CdMn6CrO12 (R-3)

The starting structure is that of Mn7CdO12 (R-3), with the Mn on one of its sites replaced by Cr.

Method
VASP relaxed the atoms and the lattice in PBE+U, with PBE PAW potentials (O, Cr_pv, Mn_pv, Cd), a 520 eV cutoff, Gaussian smearing of 0.05 eV, U = 3.7 eV on Cr d, U = 3.9 eV on Mn d and 4×4×4 k-points along the computed cell's own vectors. r2SCAN was run once at that geometry, with no U, from the same starting spins. Its potential for Cr has the 3p shell in the core. The spins are collinear and spin–orbit coupling is left out, so no moment has an orbital part. An atom's moment is the part within a sphere round it, so the atoms' moments needn't add up to the cell's. In a test, such moments on V to Ni lay typically 0.2 to 0.4 μB from measured ordered moments. In a test, a search of spin orders like the one below ended with antiparallel spins for three in four known antiferromagnets, and with parallel ones for seven in eight ferromagnets.

Computing times, on virtual CPUs of a shared server
Method | k-points | Work | Runs | Total CPU time
PBE+U (VASP) | 4×4×4 | 1 cell of 20 atoms, relaxed | 8 | 2.6 h
r2SCAN (VASP) | 4×4×4 | 1 cell of 20 atoms, fixed geometry | 1 | 30 min
A total includes any relaxation, mostly from another method's geometry, and further runs for band edges, spin states, other properties or references, whose cells and meshes can differ.

In a metal, r2SCAN tends to overstate moments. The PBE+U formation energy is against the pure elements, each relaxed by the same method but with no U on Cr or Mn. It includes the fitted corrections of Wang et al. (2021) that the Materials Project uses: −0.687 eV for each O, −1.999 eV for each Cr and −1.668 eV for each Mn. In a test on known compounds, such values lay typically 0.05 eV per atom from measured enthalpies, and over 0.18 in one case of ten. It doesn't show whether the crystal is stable against other compounds.

Structure
The crystal is trigonal (R-3). Its 20-atom cell in POSCAR format:
CdMn6CrO12
1.0
5.2854 3.0515 2.1652
-5.2854 3.0515 2.1652
0 -6.1031 2.1652
O Cr Mn Cd
12 1 6 1
Direct
0.8265 0.1327 0.3118
0.3118 0.8265 0.1327
0.1327 0.3118 0.8265
0.1735 0.8673 0.6882
0.6882 0.1735 0.8673
0.8673 0.6882 0.1735
0.8219 0.5068 0.6913
0.6913 0.8219 0.5068
0.5068 0.6913 0.8219
0.1781 0.4932 0.3087
0.3087 0.1781 0.4932
0.4932 0.3087 0.1781
0.5 0.5 0.5
0 0.5 0.5
0.5 0 0.5
0.5 0.5 0
0.5 0 0
0 0.5 0
0 0 0.5
0 0 0

Spin moments in μB, in the same order of atoms:
PBE+U: −0.08 −0.08 −0.08 −0.08 −0.08 −0.08 −0.07 −0.07 −0.07 −0.07 −0.07 −0.07 2.92 3.99 3.99 3.99 3.74 3.74 3.74 0.03
r2SCAN: 0.00 0.00 0.00 0.00 0.00 0.00 0.00 0.00 0.00 0.00 0.00 0.00 2.85 3.86 3.86 3.86 3.55 3.55 3.55 0.03

Results
Property | Method and value
Net spin moment of the 20-atom cell | PBE+U gives 26.00 μB, r2SCAN gives 25.99 μB
Formation energy | PBE+U gives −1.931 eV/atom
Volume | PBE+U gives 10.48 Å³ per atom

In PBE+U the state given has parallel spins, and no gap or one of under 0.1 eV. Its spins started with sizes of 4 μB on Cr and 5 μB on Mn. The crystal was first relaxed from a start with parallel spins, and two other patterns of signs were then tried at that geometry. The first state is the one given. The nearest other had antiparallel spins that don't cancel, with a net moment of 2.00 μB for this cell, and lay 69 meV per atom of Cr or Mn above it. An order that wasn't tried may lie lower. The relaxation kept the symmetry of the atoms and their starting spins. Any distortions of under 0.02 Å were then averaged out.